Relaxed structures: HfTiO4

In HfTiO4, every Ti atom was replaced by V or Ge. Each began in the structure of HfTiO4, and the atoms and the lattice relaxed within its symmetry.

HfTiO4 (P-4m2), unstable to distortion according to a learned potential, relaxed in r2SCAN (VASP):
{"group": "P-4m2", "cell": {"a": 3.476, "c": 5.16}, "sites": [["Hf", "1c", 0.5, 0.5, 0.5], ["O", "2g", 0, 0.5, 0.1726], ["O", "2g", 0, 0.5, 0.6911], ["Ti", "1a", 0, 0, 0]]}

HfVO4 (P-4m2), spin-polarized, unstable to distortion according to a learned potential, relaxed in r2SCAN (VASP):
{"group": "P-4m2", "cell": {"a": 3.448, "c": 5.12}, "sites": [["Hf", "1c", 0.5, 0.5, 0.5], ["O", "2g", 0, 0.5, 0.1739], ["O", "2g", 0, 0.5, 0.697], ["V", "1a", 0, 0, 0]]}

HfGeO4 (P-4m2), unstable to distortion according to a learned potential, relaxed in r2SCAN (VASP):
{"group": "P-4m2", "cell": {"a": 3.414, "c": 5.391}, "sites": [["Ge", "1a", 0, 0, 0], ["Hf", "1c", 0.5, 0.5, 0.5], ["O", "2g", 0, 0.5, 0.1557], ["O", "2g", 0, 0.5, 0.679]]}

HfGeO4 (P-4m2), held on the lattice of HfTiO4, relaxed in r2SCAN (VASP):
{"group": "P-4m2", "cell": {"a": 3.476, "c": 5.16}, "sites": [["Ge", "1a", 0, 0, 0], ["Hf", "1c", 0.5, 0.5, 0.5], ["O", "2g", 0, 0.5, 0.1633], ["O", "2g", 0, 0.5, 0.6827]]}

HfGeO4 (P-4m2), held on the lattice of HfTiO4, relaxed in PBE (VASP):
{"group": "P-4m2", "cell": {"a": 3.501, "c": 5.234}, "sites": [["Ge", "1a", 0, 0, 0], ["Hf", "1c", 0.5, 0.5, 0.5], ["O", "2g", 0, 0.5, 0.1653], ["O", "2g", 0, 0.5, 0.6819]]}
